Relaxed structures: MoSeTe

Biaxial strain was applied to MoSeTe in the (0001) plane. Positive strain is tensile. The atoms and the rest of the lattice relaxed, so that the only stress is the imposed one.

MoSeTe (P-6m2), +3.6% biaxial strain in the (0001) plane, relaxed in rev-vdW-DF2 (VASP):
{"group": "P-6m2", "cell": {"a": 3.539, "c": 13.303}, "sites": [["Mo", "1a", 0, 0, 0], ["Mo", "1d", "1/3", "2/3", 0.5], ["Se", "2g", 0, 0, 0.3794], ["Te", "2h", "1/3", "2/3", 0.1363]]}

MoSeTe (P-6m2), +3.6% biaxial strain in the (0001) plane, other dimensions held, relaxed in rev-vdW-DF2 (VASP):
{"group": "P-6m2", "cell": {"a": 3.539, "c": 13.54}, "sites": [["Mo", "1a", 0, 0, 0], ["Mo", "1d", "1/3", "2/3", 0.5], ["Se", "2g", 0, 0, 0.3813], ["Te", "2h", "1/3", "2/3", 0.1341]]}
